Crystal record: SbGaSO6 (P312)

This crystal was derived from BiGaTeO6 (P312) by replacing Te by S, then replacing Bi by Sb.

Our DFT code relaxed the cell in r2SCAN, with our DFT code's soft PAW datasets, plane waves to 500 eV, Gaussian smearing of 0.02 eV. That geometry also served for the hybrid HSE06 (VASP). A copy was also relaxed with PBEsol (our DFT code).

Computing times, on virtual CPUs of a shared AMD EPYC server
Method | k-points | One run
r2SCAN (our DFT code) | 6×6×5 | 36 s on 1 CPU
PBEsol (our DFT code) | 6×6×5 | 23 s on 1 CPU
r2SCAN+D3(BJ) (our DFT code) | 6×6×5 | 21 s on 1 CPU
mTASK (VASP) | 6×6×5 | not given
HSE06 (VASP) | 3×3×3 | not given
r2SCAN0 (our DFT code) | 3×3×3 | 53 s on 1 CPU
One run is the wall time to compute the 9-atom cell from scratch, at fixed geometry with those k-points, plus any analysis of its bands, orbitals and charges, which differs between methods.

A machine-learned potential finds that this structure, once disturbed, distorts and gains at least 168 meV per atom. Spin-orbit coupling is left out of the properties listed below, though the crystal holds Sb. The formation energy's elemental references include the S8 molecule.

data_SbGaSO6
_symmetry_space_group_name_H-M 'P312'
_symmetry_Int_Tables_number 149
_cell_length_a 4.859
_cell_length_b 4.859
_cell_length_c 4.803
_cell_angle_alpha 90
_cell_angle_beta 90
_cell_angle_gamma 120
loop_
_atom_site_label
_atom_site_fract_x
_atom_site_fract_y
_atom_site_fract_z
O1 0.3942 0.0403 0.2973
Ga1 0.3333 0.6667 0.5
S1 0.6667 0.3333 0.5
Sb1 0 0 0

Method | Band gap (eV) | Formation energy (eV/atom) | Volume per atom (Å³) | Bulk modulus (GPa)
r2SCAN | 1.94 | −1.204 | 10.91 | n/a
HSE06 | 2.72 | n/a | n/a | n/a
PBEsol | 1.59 | −1.229 | 10.91 | 166

In r2SCAN the gap is nearly direct; the valence edge is mainly O p and Sb s; the conduction edge is mainly Sb p and O p. r2SCAN0 typically makes a semiconductor's gap 0.7 eV too wide. The hybrid r2SCAN0 in our DFT code disagrees on the band gap, giving 3.57 eV.

At 0 K, r2SCAN finds it unstable, with imaginary vibration at the zone centre (down to 126i cm⁻¹).